Computed properties of Ba2LuAuO6 (Fm-3m)

Ba2LuAuO6 was modelled from Ba2YAuO6 (Fm-3m) by replacing Y by Lu.

How was it computed?
The geometry is from r2SCAN (our DFT code, 500 eV cutoff) under symmetry constraints. Single-point runs followed with the hybrid HSE06 (VASP).

Computing times, on virtual CPUs of a shared AMD EPYC server
Method | k-points | One run
r2SCAN (our DFT code) | 6×6×6 | 30 s on 1 CPU
r2SCAN (VASP) | 6×6×6 | not given
rSCAN (VASP) | 6×6×6 | not given
HISS (our DFT code) | 3×3×3 | 43 s on 1 CPU
HSE06 (VASP) | 3×3×3 | not given
HSE06+BSE (VASP) | 6×6×6 | not given
One run is the wall time to compute the 10-atom cell from scratch, at fixed geometry with those k-points, plus any analysis of its bands, orbitals and charges, which differs between methods. The time of a method with +BSE in its name includes its semilocal bands and screening, but not the run whose gap it borrows.

For the thermal conductivity, force constants were fitted to randomly displaced supercells, with k-meshes of their own, for the phonons' Boltzmann equation with three-phonon, four-phonon and isotope scattering. The crystal is perfect, ordered and at its 0 K volume, and conduction and scattering by electrons are left out. With r2SCAN or PBEsol, half of about 90 measured crystals came within a fifth and nine in ten within a factor of 2, not counting the softest and most anharmonic, for which no value is given. Heat that tunnels between modes is added, by Wigner's formula.

Where are the atoms?
The crystal is cubic (Fm-3m). Its primitive cell in POSCAR format:
Ba2LuAuO6
1.0
0 4.1603 4.1603
4.1603 0 4.1603
4.1603 4.1603 0
O Lu Ba Au
6 1 2 1
Direct
0.7406 0.2594 0.2594
0.2594 0.7406 0.7406
0.2594 0.7406 0.2594
0.7406 0.2594 0.7406
0.2594 0.2594 0.7406
0.7406 0.7406 0.2594
0 0 0
0.25 0.25 0.25
0.75 0.75 0.75
0.5 0.5 0.5

What does the calculation predict?
Property | Method and value
Band gap (eV) | r2SCAN gives 1.90, HSE06 gives 3.08
Formation energy (eV/atom) | r2SCAN gives −2.325
Volume per atom (Å³) | r2SCAN gives 14.40
Mean lattice thermal conductivity at 300 K (W/(m K)) | r2SCAN gives 6.37

In r2SCAN the valence edge is mainly O p; the conduction edge is mainly O p and Au d. The hybrid HISS in our DFT code disagrees on the band gap, giving 3.90 eV. HLE16 in the program VASP disagrees on the band gap, giving 1.09 eV.

What is known of its stability?
At 0 K, r2SCAN finds no imaginary vibration at the zone centre, though the machine-learned potential PET-MAD-S 1.6+D3(BJ) finds a vibration that is very soft or unstable.